Relaxed structures: CaZnSn

Films of CaZnSn with (110) faces were cut to different thicknesses. Each has the bulk's composition, and bare surfaces. The in-plane lattice was held at the bulk's, and all atoms relaxed.

CaZnSn (F-43m), relaxed in r2SCAN+D3(BJ)-ATM:
{"group": "F-43m", "cell": {"a": 6.624}, "sites": [["Ca", "4a", 0, 0, 0], ["Sn", "4b", 0, 0, 0.5], ["Zn", "4c", 0.25, 0.25, 0.25]]}

The (110) surface of CaZnSn (F-43m), 4.7 Å film, relaxed in r2SCAN:
6
Lattice="6.662 0 0 0 4.7107 0 0 0 15.3323" pbc="T T F"
Ca 3.241 2.355 6.2
Zn 5.17 0 6.61
Sn 6.579 2.355 6.683
Sn 3.248 0 8.65
Zn 1.839 2.355 8.722
Ca 6.572 0 9.132

The (110) surface of CaZnSn (F-43m), 4.7 Å film, relaxed in PBEsol:
6
Lattice="6.5978 0 0 0 4.6653 0 0 0 15.3323" pbc="T T F"
Ca 3.209 2.333 6.195
Zn 5.115 0 6.607
Sn 6.521 2.333 6.713
Sn 3.222 0 8.619
Zn 1.817 2.333 8.725
Ca 6.508 0 9.137

The (110) surface of CaZnSn (F-43m), 4.7 Å film, relaxed in r2SCAN+D3(BJ)-ATM:
6
Lattice="6.6245 0 0 0 4.6842 0 0 0 15.3323" pbc="T T F"
Ca 3.215 2.342 6.189
Zn 5.145 0 6.611
Sn 6.545 2.342 6.678
Sn 3.233 0 8.655
Zn 1.833 2.342 8.721
Ca 6.528 0 9.144

The (110) surface of CaZnSn (F-43m), 7.0 Å film, relaxed in r2SCAN:
9
Lattice="6.662 0 0 0 4.7107 0 0 0 17.6647" pbc="T T F"
Zn 5.777 0 5.797
Sn 0.056 2.355 6.264
Ca 3.351 2.355 6.626
Sn 2.756 0 8.832
Ca 5.961 0 8.832
Zn 1.228 2.355 8.832
Ca 3.351 2.355 11.039
Sn 0.056 2.355 11.401
Zn 5.777 0 11.868

The (110) surface of CaZnSn (F-43m), 7.0 Å film, relaxed in PBEsol:
9
Lattice="6.5978 0 0 0 4.6653 0 0 0 17.6647" pbc="T T F"
Zn 5.644 0 5.871
Sn 0.089 2.333 6.289
Ca 3.35 2.333 6.637
Sn 2.736 0 8.832
Ca 5.916 0 8.832
Zn 1.223 2.333 8.832
Ca 3.35 2.333 11.027
Sn 0.089 2.333 11.376
Zn 5.644 0 11.793

The (110) surface of CaZnSn (F-43m), 7.0 Å film, relaxed in r2SCAN+D3(BJ)-ATM:
9
Lattice="6.6245 0 0 0 4.6842 0 0 0 17.6647" pbc="T T F"
Zn 5.722 0 5.817
Sn 0.064 2.342 6.27
Ca 3.339 2.342 6.624
Sn 2.746 0 8.832
Ca 5.932 0 8.832
Zn 1.226 2.342 8.832
Ca 3.339 2.342 11.04
Sn 0.064 2.342 11.395
Zn 5.722 0 11.848

The (110) surface of CaZnSn (F-43m), 9.3 Å film, relaxed in r2SCAN:
12
Lattice="6.662 0 0 0 4.7107 0 0 0 19.997" pbc="T T F"
Zn 6.07 0 5.629
Sn 0.222 2.355 6.191
Ca 3.504 2.355 6.724
Ca 6.097 0 8.711
Zn 1.252 2.355 8.795
Sn 2.84 0 8.905
Sn 6.171 2.355 11.092
Zn 4.583 0 11.202
Ca 2.766 2.355 11.286
Ca 0.173 0 13.273
Sn 3.553 0 13.806
Zn 2.739 2.355 14.368

The (110) surface of CaZnSn (F-43m), 9.3 Å film, relaxed in PBEsol:
12
Lattice="6.5978 0 0 0 4.6653 0 0 0 19.997" pbc="T T F"
Zn 5.878 0 5.757
Sn 0.262 2.333 6.213
Ca 3.516 2.333 6.736
Ca 6.054 0 8.742
Zn 1.253 2.333 8.785
Sn 2.832 0 8.908
Sn 6.131 2.333 11.089
Zn 4.551 0 11.212
Ca 2.755 2.333 11.255
Ca 0.217 0 13.262
Sn 3.56 0 13.784
Zn 2.579 2.333 14.241

The (110) surface of CaZnSn (F-43m), 9.3 Å film, relaxed in r2SCAN+D3(BJ)-ATM:
12
Lattice="6.6245 0 0 0 4.6842 0 0 0 19.997" pbc="T T F"
Zn 5.985 0 5.671
Sn 0.233 2.342 6.196
Ca 3.499 2.342 6.723
Ca 6.07 0 8.721
Zn 1.253 2.342 8.794
Sn 2.833 0 8.907
Sn 6.145 2.342 11.09
Zn 4.565 0 11.203
Ca 2.758 2.342 11.276
Ca 0.187 0 13.274
Sn 3.546 0 13.801
Zn 2.673 2.342 14.326

The (110) surface of CaZnSn (F-43m), 11.7 Å film, relaxed in r2SCAN:
15
Lattice="6.662 0 0 0 4.7107 0 0 0 22.3294" pbc="T T F"
Zn 6.076 0 5.702
Sn 0.32 2.355 6.178
Ca 3.603 2.355 6.652
Ca 6.223 0 8.748
Sn 2.971 0 8.809
Zn 1.36 2.355 8.762
Zn 4.626 0 11.165
Ca 2.94 2.355 11.165
Sn 6.292 2.355 11.165
Sn 2.971 0 13.52
Ca 6.223 0 13.582
Zn 1.36 2.355 13.567
Ca 3.603 2.355 15.678
Sn 0.32 2.355 16.152
Zn 6.076 0 16.627

The (110) surface of CaZnSn (F-43m), 11.7 Å film, relaxed in PBEsol:
15
Lattice="6.5978 0 0 0 4.6653 0 0 0 22.3294" pbc="T T F"
Zn 5.922 0 5.805
Sn 0.343 2.333 6.221
Ca 3.594 2.333 6.681
Sn 2.949 0 8.83
Ca 6.17 0 8.767
Zn 1.351 2.333 8.781
Zn 4.598 0 11.165
Ca 2.926 2.333 11.165
Sn 6.252 2.333 11.165
Sn 2.949 0 13.499
Zn 1.351 2.333 13.548
Ca 6.17 0 13.562
Ca 3.594 2.333 15.649
Sn 0.343 2.333 16.109
Zn 5.922 0 16.524

The (110) surface of CaZnSn (F-43m), 11.7 Å film, relaxed in r2SCAN+D3(BJ)-ATM:
15
Lattice="6.6245 0 0 0 4.6842 0 0 0 22.3294" pbc="T T F"
Zn 6.011 0 5.735
Sn 0.324 2.342 6.194
Ca 3.589 2.342 6.662
Sn 2.957 0 8.82
Ca 6.19 0 8.757
Zn 1.356 2.342 8.774
Zn 4.607 0 11.165
Ca 2.93 2.342 11.165
Sn 6.263 2.342 11.165
Sn 2.957 0 13.509
Ca 6.19 0 13.572
Zn 1.356 2.342 13.555
Ca 3.589 2.342 15.668
Sn 0.324 2.342 16.136
Zn 6.011 0 16.594
